Relaxed structures: SrZrPt2Ga2

In SrZrPt2Ga2 at 0.5 GPa, every Pt atom was replaced by Ni or Au. Each began in the structure of SrZrPt2Ga2, and the atoms and the lattice relaxed at 0.5 GPa within its symmetry.

SrZrNi2Ga2 (Imm2), at 0.5 GPa, relaxed in PBE (VASP):
{"group": "Imm2", "cell": {"a": 3.877, "b": 8.06, "c": 7.335}, "sites": [["Ga", "4d", 0, 0.1771, 0.45], ["Ni", "4d", 0, 0.1606, 0.0585], ["Sr", "2b", 0, 0.5, 0.2495], ["Zr", "2b", 0, 0.5, 0.7335]]}

SrZrAu2Ga2 (Imm2), at 0.5 GPa, relaxed in PBE (VASP):
{"group": "Imm2", "cell": {"a": 4.233, "b": 8.292, "c": 7.424}, "sites": [["Au", "4d", 0, 0.1781, 0.0521], ["Ga", "4d", 0, 0.1609, 0.4441], ["Sr", "2b", 0, 0.5, 0.2612], ["Zr", "2b", 0, 0.5, 0.7463]]}
